Tetragonal Hf5Cr from first principles

Hf5Cr was modelled from Ta5Mo (P4/mmm) by replacing Mo by Cr, then replacing Ta by V, then replacing V by Hf.

Structure relaxed by r2SCAN in our DFT code. Also run on that structure: PBEsol+SOC (VASP). Relaxed separately: PBEsol (our DFT code) and the machine-learned potential PET-OMat-S.

Computing times, on virtual CPUs of a shared Intel Xeon server
Method | k-points | One run
r2SCAN (our DFT code) | 11×11×4 | 2 min on 2 CPUs
PBEsol (our DFT code) | 11×11×4 | 2.6 min on 1 CPU
PBEsol+SOC (VASP) | 11×11×4 | not given
OFR2 (VASP) | 11×11×4 | not given
r2SCAN+rVV10 (our DFT code) | 11×11×4 | 2.2 min on 1 CPU
PET-OMat-S | n/a | under 1 s on 1 CPU
One run is the wall time to compute the 6-atom cell from scratch, at fixed geometry with those k-points, plus any analysis of its bands, orbitals and charges, which differs between methods.

r2SCAN tends to overstate a metal's moments. The density of states is a broadened average over interpolated bands, and can be 20% or more from the value at the Fermi level itself. The spins were started parallel, and another order may lie lower.

Property | Method and value
Formation energy (eV/atom) | r2SCAN gives 0.124, PBEsol gives 0.115, PET-OMat-S gives 0.118
Spin moment per atom (μB) | r2SCAN gives 0.43, PBEsol gives 0.19, PBEsol+SOC gives 0.36
Volume per atom (Å³) | r2SCAN gives 20.80, PBEsol gives 19.67, PET-OMat-S gives 20.55
Bulk modulus (GPa) | PBEsol gives 116, PET-OMat-S gives 96
Density of states at E_F (states/eV per atom) | r2SCAN gives 1.15, PBEsol gives 1.41, PBEsol+SOC gives 1.40
Shear modulus (GPa) | PBEsol gives 43, PET-OMat-S gives 34
Debye temperature from elasticity (K) | PBEsol gives 223, PET-OMat-S gives 200
Highest phonon at Γ (cm⁻¹) | r2SCAN gives 187, PBEsol gives 186, PET-OMat-S gives 177

It has no band gap in r2SCAN, and the states at the Fermi level are mainly Hf d.

At 0 K, r2SCAN finds no imaginary vibration at the zone centre. In r2SCAN it is unstable against its elements.

Tetragonal, P4/mmm (No. 123), with a = 3.200 Å, c = 12.191 Å
Cr 1d (1/2, 1/2, 1/2)
Hf 1a (0, 0, 0), 2g (0, 0, 0.3583), 2h (1/2, 1/2, 0.1814)